Orthorhombic HfTa3Si4 from first principles

HfTa3Si4 was modelled from HfTi3Si4 (Pmm2; itself made from TiSi by substitution) by replacing Ti by Ta.

Method
PBEsol: plane-wave DFT, gave the structure
PET-OMAD-S: machine-learned potential, relaxed for itself
r2SCAN: meta-GGA DFT, relaxed for itself

Computing times, on virtual CPUs of a shared Intel Xeon (Granite Rapids) server
Method | k-points | One run
PBEsol | 11×5×10 | 1.7 min on 1 CPU
r2SCAN | 11×5×10 | 3.5 min on 1 CPU
PET-OMAD-S | n/a | under 1 s on 1 CPU
One run is the wall time to compute the 8-atom cell from scratch, at fixed geometry with those k-points, plus any analysis of its bands, orbitals and charges, which differs between methods.

A machine-learned potential finds that this structure, once disturbed, distorts and gains at least 200 meV per atom. The density of states is a broadened average over interpolated bands, and can be 20% or more from the value at the Fermi level itself.

Properties
Property | PBEsol | PET-OMAD-S | r2SCAN
Formation energy (eV/atom) | −0.358 | −0.346 | −0.277
Volume per atom (Å³) | 15.76 | 15.83 | 15.98
Density of states at E_F (states/eV per atom) | 0.42 | n/a | 0.39

It has no band gap in PBEsol.

Stability
At 0 K, PBEsol finds a vibration that is very soft or unstable.

Structure
The crystal is orthorhombic (Pmmm). Its primitive cell in JSON:
{"lattice_angstrom": [[0.0, -3.599, 0.0], [-7.5381, 0.0, 0.0], [0.0, 0.0, -4.647]], "species": ["Si", "Si", "Si", "Si", "Ta", "Ta", "Ta", "Hf"], "fractional": [[0.0, 0.7484, 0.5508], [0.0, 0.2516, 0.5508], [0.5, 0.2543, 0.0508], [0.5, 0.7457, 0.0508], [0.0, 0.5, 0.0508], [0.5, 0.5, 0.5508], [0.5, 0.0, 0.5508], [0.0, 0.0, 0.0508]]}